Relaxed structures: Sc2Fe3Si

Films of Sc2Fe3Si with (10-10) faces were cut to different thicknesses. Each has the bulk's composition, and bare surfaces. The in-plane lattice was held at the bulk's, and all atoms relaxed.

Sc2Fe3Si (P63/mmc), spin-polarized, relaxed in PBEsol:
{"group": "P6_3/mmc", "cell": {"a": 4.905, "c": 7.791}, "sites": [["Fe", "6h", 0.1717, 0.3434, 0.75], ["Sc", "4f", "1/3", "2/3", 0.0635], ["Si", "2a", 0, 0, 0]]}

The (10-10) surface of Sc2Fe3Si (P63/mmc), 4.2 Å film, spin-polarized, relaxed in PBEsol:
12
Lattice="4.9045 0 0 0 7.7914 0 0 0 15.9172" pbc="T T F"
Fe 2.452 1.948 6.398
Sc 0 0.241 6.464
Sc 0 3.655 6.464
Fe 1.127 5.844 7.714
Fe 3.777 5.844 7.714
Si 2.452 0 7.959
Si 2.452 3.896 7.959
Fe 1.127 1.948 8.204
Fe 3.777 1.948 8.204
Sc 0 4.136 9.453
Fe 2.452 5.844 9.519
Sc 0 7.551 9.453

The (10-10) surface of Sc2Fe3Si (P63/mmc), 4.2 Å film, spin-polarized, relaxed in r2SCAN:
12
Lattice="5.0012 0 0 0 8.064 0 0 0 15.9172" pbc="T T F"
Fe 2.501 2.016 6.384
Sc 0 0.296 6.483
Sc 0 3.736 6.483
Fe 1.172 6.048 7.662
Fe 3.829 6.048 7.662
Si 2.501 0 7.959
Si 2.501 4.032 7.959
Fe 1.172 2.016 8.255
Fe 3.829 2.016 8.255
Sc 0 4.328 9.434
Sc 0 7.768 9.434
Fe 2.501 6.048 9.533

The (10-10) surface of Sc2Fe3Si (P63/mmc), 8.5 Å film, spin-polarized, relaxed in PBEsol:
24
Lattice="4.9045 0 0 0 7.7914 0 0 0 20.1647" pbc="T T F"
Sc 0 0.368 6.483
Sc 0 3.528 6.483
Fe 2.452 1.948 6.598
Fe 1.145 5.844 7.399
Fe 3.759 5.844 7.399
Si 2.452 3.914 7.942
Si 2.452 7.773 7.942
Fe 1.17 1.948 8.594
Fe 3.734 1.948 8.594
Sc 0 4.389 9.385
Sc 0 7.298 9.385
Fe 2.452 5.844 9.472
Fe 0 1.948 10.693
Sc 2.452 0.493 10.78
Sc 2.452 3.402 10.78
Fe 1.282 5.844 11.57
Fe 3.622 5.844 11.57
Si 0 0.019 12.223
Si 0 3.877 12.223
Fe 1.307 1.948 12.766
Fe 3.597 1.948 12.766
Fe 0 5.844 13.566
Sc 2.452 4.264 13.682
Sc 2.452 7.424 13.682

The (10-10) surface of Sc2Fe3Si (P63/mmc), 8.5 Å film, spin-polarized, relaxed in r2SCAN (doubtful):
24
Lattice="5.0012 0 0 0 8.064 0 0 0 20.1647" pbc="T T F"
Sc 0 0.405 6.446
Sc 0 3.627 6.446
Fe 2.501 2.016 6.517
Fe 1.207 6.048 7.3
Fe 3.795 6.048 7.3
Si 2.501 4.05 7.943
Si 2.501 8.046 7.943
Fe 1.215 2.016 8.561
Fe 3.786 2.016 8.561
Sc 0 4.524 9.355
Fe 2.501 6.048 9.434
Sc 0 7.572 9.355
Fe 0 2.016 10.731
Sc 2.501 0.492 10.81
Sc 2.501 3.54 10.81
Fe 1.285 6.048 11.604
Fe 3.716 6.048 11.604
Si 0 0.018 12.222
Si 0 4.014 12.222
Fe 1.294 2.016 12.865
Fe 3.707 2.016 12.865
Fe 0 6.048 13.647
Sc 2.501 4.437 13.718
Sc 2.501 7.659 13.718

The (10-10) surface of Sc2Fe3Si (P63/mmc), 12.7 Å film, spin-polarized, relaxed in PBEsol:
36
Lattice="4.9045 0 0 0 7.7914 0 0 0 24.4123" pbc="T T F"
Sc 0 0.37 6.487
Sc 0 3.526 6.487
Fe 2.452 1.948 6.614
Fe 1.143 5.844 7.389
Fe 3.761 5.844 7.389
Si 2.452 3.915 7.95
Si 2.452 7.773 7.95
Fe 1.173 1.948 8.613
Fe 3.732 1.948 8.613
Sc 0 4.382 9.384
Sc 0 7.305 9.384
Fe 2.452 5.844 9.457
Fe 0 1.948 10.723
Sc 2.452 0.505 10.787
Sc 2.452 3.39 10.787
Fe 1.263 5.844 11.504
Fe 3.642 5.844 11.504
Si 0 0 12.206
Si 0 3.896 12.206
Fe 1.263 1.948 12.908
Fe 3.642 1.948 12.908
Sc 2.452 4.401 13.625
Sc 2.452 7.286 13.625
Fe 0 5.844 13.689
Sc 0 0.486 15.028
Fe 2.452 1.948 14.955
Sc 0 3.41 15.028
Fe 1.173 5.844 15.799
Fe 3.732 5.844 15.799
Si 2.452 0.019 16.463
Si 2.452 3.877 16.463
Fe 1.143 1.948 17.023
Fe 3.761 1.948 17.023
Fe 2.452 5.844 17.798
Sc 0 4.266 17.925
Sc 0 7.421 17.925

The (10-10) surface of Sc2Fe3Si (P63/mmc), 12.7 Å film, spin-polarized, relaxed in r2SCAN (doubtful):
36
Lattice="5.0012 0 0 0 8.064 0 0 0 24.4123" pbc="T T F"
Sc 0 0.41 6.409
Sc 0 3.622 6.409
Fe 2.501 2.016 6.491
Fe 1.203 6.048 7.252
Fe 3.799 6.048 7.252
Si 2.501 4.045 7.894
Si 2.501 8.051 7.894
Fe 1.211 2.016 8.541
Fe 3.79 2.016 8.541
Sc 0 4.515 9.324
Sc 0 7.581 9.324
Fe 2.501 6.048 9.368
Fe 0 2.016 10.701
Sc 2.501 0.505 10.772
Sc 2.501 3.527 10.772
Fe 1.279 6.048 11.49
Fe 3.723 6.048 11.49
Si 0 0 12.206
Si 0 4.032 12.206
Fe 1.279 2.016 12.923
Fe 3.723 2.016 12.923
Sc 2.501 4.537 13.64
Sc 2.501 7.559 13.64
Fe 0 6.048 13.711
Fe 2.501 2.016 15.044
Sc 0 0.483 15.089
Sc 0 3.549 15.089
Fe 1.211 6.048 15.872
Fe 3.79 6.048 15.872
Si 2.501 0.013 16.518
Si 2.501 4.019 16.518
Fe 1.203 2.016 17.16
Fe 3.799 2.016 17.16
Fe 2.501 6.048 17.921
Sc 0 4.442 18.003
Sc 0 7.654 18.003
